Relaxed structures: Zn3SO2

Films of Zn3SO2 with (110) faces were cut to different thicknesses. Each has the bulk's composition, and bare surfaces. Indices refer to the conventional cell of the ordered crystal (Cmc21). The in-plane lattice was held at the bulk's, and all atoms relaxed.

Zn3SO2 (Cmc21), relaxed in r2SCAN (VASP):
{"group": "Cmc2_1", "cell": {"a": 10.319, "b": 5.88, "c": 5.545}, "sites": [["O", "8b", 0.1735, 0.1638, 0.8803], ["S", "4a", 0, 0.3173, 0.3775], ["Zn", "4a", 0, 0.2929, 0.9589], ["Zn", "8b", 0.1868, 0.1463, 0.522]]}

Zn3SO2 (Cmc21), relaxed in PBEsol (Quantum ESPRESSO):
{"group": "Cmc2_1", "cell": {"a": 10.262, "b": 5.859, "c": 5.525}, "sites": [["O", "8b", 0.1735, 0.1626, 0.8802], ["S", "4a", 0, 0.3191, 0.377], ["Zn", "4a", 0, 0.2925, 0.9594], ["Zn", "8b", 0.1863, 0.1476, 0.5221]]}

The (110) surface of Zn3SO2 (Cmc21), 5.1 Å film, relaxed in r2SCAN (VASP):
12
Lattice="5.938 0 0 0 5.5452 0 0 0 16.4253" pbc="T T F"
S 4.763 2.096 6.018
Zn 5.166 0.058 6.815
Zn 0.76 2.868 6.858
O 0.903 4.752 6.979
Zn 3.803 2.809 8.113
O 1.946 2.062 8.213
O 3.929 4.835 8.213
Zn 2.072 0.036 8.312
O 4.972 1.979 9.447
Zn 5.114 0.095 9.567
Zn 0.709 2.83 9.611
S 1.112 4.869 10.408

The (110) surface of Zn3SO2 (Cmc21), 5.1 Å film, relaxed in PBEsol (Quantum ESPRESSO):
12
Lattice="5.9087 0 0 0 5.5253 0 0 0 16.4253" pbc="T T F"
S 4.728 2.088 6.015
Zn 5.141 0.071 6.838
Zn 0.741 2.858 6.866
O 0.902 4.737 6.967
Zn 3.795 2.789 8.099
O 1.94 2.049 8.205
O 3.906 4.812 8.221
Zn 2.05 0.027 8.326
O 4.943 1.974 9.458
Zn 5.104 0.095 9.559
Zn 0.704 2.833 9.587
S 1.117 4.851 10.41

The (110) surface of Zn3SO2 (Cmc21), 10.2 Å film, relaxed in r2SCAN (VASP):
24
Lattice="5.938 0 0 0 5.5452 0 0 0 21.5236" pbc="T T F"
S 4.76 2.106 6.25
O 0.966 4.827 6.622
Zn 0.819 2.964 6.819
Zn 5.2 0.025 6.955
Zn 2.099 0.091 7.956
O 1.95 2.075 8.135
Zn 3.809 2.84 8.252
O 3.897 4.865 8.261
Zn 0.821 2.509 9.737
O 4.807 2.075 9.847
S 0.898 4.836 9.846
Zn 4.655 0.076 9.973
Zn 4.141 2.849 11.551
S 1.96 2.063 11.677
O 3.989 4.848 11.677
Zn 2.037 5.282 11.787
Zn 4.987 0.067 13.271
O 4.899 2.092 13.263
O 0.908 4.848 13.389
Zn 0.76 2.864 13.567
Zn 3.596 2.797 14.569
Zn 2.039 0.191 14.705
O 1.892 2.054 14.902
S 4.036 4.879 15.273

The (110) surface of Zn3SO2 (Cmc21), 10.2 Å film, relaxed in PBEsol (Quantum ESPRESSO):
24
Lattice="5.9087 0 0 0 5.5253 0 0 0 21.5236" pbc="T T F"
S 4.734 2.094 6.253
O 0.977 4.808 6.613
Zn 0.801 2.956 6.85
Zn 5.195 0.03 6.974
Zn 2.092 0.087 7.967
O 1.949 2.066 8.142
Zn 3.804 2.832 8.246
O 3.887 4.848 8.265
Zn 0.821 2.496 9.739
O 4.782 2.071 9.849
S 0.9 4.815 9.844
Zn 4.638 0.079 9.975
Zn 4.115 2.842 11.549
S 1.944 2.053 11.68
O 3.971 4.834 11.674
Zn 2.023 5.259 11.784
Zn 4.949 0.07 13.277
O 4.866 2.085 13.258
O 0.895 4.828 13.382
Zn 0.752 2.85 13.557
Zn 3.557 2.793 14.55
Zn 2.043 0.193 14.674
O 1.866 2.046 14.91
S 4.019 4.857 15.27

The (110) surface of Zn3SO2 (Cmc21), 15.3 Å film, relaxed in r2SCAN (VASP):
36
Lattice="5.938 0 0 0 5.5452 0 0 0 26.6219" pbc="T T F"
S 4.765 2.115 6.235
O 0.97 4.823 6.648
Zn 5.202 0.031 6.922
Zn 0.813 2.962 6.856
Zn 2.088 0.093 7.992
O 1.952 2.08 8.17
Zn 3.814 2.848 8.237
O 3.897 4.869 8.222
O 4.812 2.095 9.833
Zn 0.83 2.523 9.775
Zn 4.66 0.1 9.906
S 0.908 4.85 9.892
Zn 4.141 2.881 11.538
O 3.967 4.864 11.583
S 1.977 2.07 11.726
Zn 2.041 5.292 11.869
Zn 5.004 0.112 13.086
O 4.922 2.097 13.204
O 0.857 4.87 13.418
Zn 0.775 2.884 13.536
Zn 3.738 2.52 14.753
S 3.802 4.842 14.895
O 1.812 2.091 15.039
Zn 1.639 0.109 15.084
S 4.871 2.078 16.73
Zn 1.119 2.872 16.716
O 0.967 4.868 16.789
Zn 4.95 5.296 16.847
Zn 1.966 0.075 18.385
O 1.882 2.097 18.399
O 3.828 4.853 18.452
Zn 3.692 2.865 18.63
Zn 0.578 2.804 19.7
Zn 4.966 0.19 19.766
O 4.81 2.051 19.974
S 1.015 4.888 20.387

The (110) surface of Zn3SO2 (Cmc21), 15.3 Å film, relaxed in PBEsol (Quantum ESPRESSO):
36
Lattice="5.9087 0 0 0 5.5253 0 0 0 26.6219" pbc="T T F"
S 4.729 2.114 6.233
O 0.968 4.814 6.638
Zn 5.182 0.047 6.939
Zn 0.788 2.961 6.877
Zn 2.072 0.093 7.999
O 1.94 2.077 8.17
Zn 3.799 2.841 8.231
O 3.878 4.856 8.227
O 4.783 2.085 9.83
Zn 0.822 2.517 9.775
Zn 4.643 0.093 9.911
S 0.912 4.834 9.895
Zn 4.111 2.858 11.534
O 3.951 4.839 11.587
S 1.958 2.056 11.719
Zn 2.031 5.27 11.873
Zn 4.978 0.101 13.095
O 4.892 2.082 13.2
O 0.859 4.845 13.422
Zn 0.773 2.863 13.527
Zn 3.72 2.508 14.749
S 3.793 4.819 14.903
O 1.8 2.076 15.035
Zn 1.64 0.095 15.087
S 4.839 2.071 16.726
Zn 1.108 2.855 16.71
O 0.968 4.848 16.792
Zn 4.929 5.28 16.847
Zn 1.952 0.079 18.391
O 1.873 2.093 18.395
O 3.811 4.839 18.452
Zn 3.679 2.856 18.623
Zn 4.963 0.199 19.744
Zn 0.569 2.81 19.683
O 4.783 2.051 19.984
S 1.022 4.876 20.388
